CaAg5In (I-4m2)

The starting structure is a calculated one, made by putting other elements into a structure from the Materials Project or the Crystallography Open Database and relaxing it with the learned potential PET-OMat.

How was it computed?
r2SCAN: meta-GGA DFT (our DFT code), gave the structure
HSE06: hybrid DFT (our DFT code), relaxed for itself
PBEsol: plane-wave DFT (our DFT code), relaxed for itself

Computing times, on virtual CPUs of a shared AMD EPYC server
Method | k-points | One run
r2SCAN (our DFT code) | 8×8×8 | 69 s on 1 CPU
PBEsol (our DFT code) | 8×8×8 | 44 s on 1 CPU
LAK (VASP) | 8×8×8 | not given
HSE06 (our DFT code) | 7×7×7 | 65 s on 8 CPUs
HSE12s (our DFT code) | 7×7×7 | 60 s on 8 CPUs
One run is the wall time to compute the 7-atom cell from scratch, at fixed geometry with those k-points, plus any analysis of its bands, orbitals and charges, which differs between methods.

The resistivity is only the part that phonons cause in a perfect, ordered crystal, by the Boltzmann equation with harmonic phonons and no thermal expansion. In tests, half of 74 compounds measured 1.1 to 2 times r2SCAN's value, or 1.2 to 2.1 times PBEsol's, in part from their defects. A quarter measured more, carbides often several times as much, and a few about a third less than was computed. The mean over directions is the inverse of the mean conductivity, and is near a polycrystal's value. HSE06 tends to make a metal's bands too wide and its moments too large, so a GGA is often nearer to measurement.

What does the calculation predict?
Method | Formation energy (eV/atom) | Volume per atom (Å³) | Resistivity from phonons at 300 K (mean over directions), in μΩ cm | Bulk modulus (GPa)
r2SCAN | −0.194 | 20.19 | 16.3 | n/a
HSE06 | −0.196 | 20.69 | n/a | n/a
PBEsol | −0.200 | 19.56 | 14.0 | 84

It has no band gap in r2SCAN. It has none in HSE06 or HSE12s either. LAK in the program VASP disagrees on the volume per atom, giving 22.23 Å³.

What is known of its stability?
At 0 K, r2SCAN finds no imaginary vibration in a supercell of 56 atoms.

Where are the atoms?
The crystal is tetragonal (I-4m2). Its primitive cell in extended XYZ format, in Å:
7
Lattice="-3.5858 3.5858 2.7472 3.5858 -3.5858 2.7472 3.5858 3.5858 -2.7472" pbc="T T T"
Ca 0 0 0
Ag 0 3.586 1.374
Ag 2.195 2.195 0
Ag -1.391 1.391 2.747
Ag 1.391 1.391 2.747
Ag 1.391 -1.391 2.747
In 3.586 0 1.374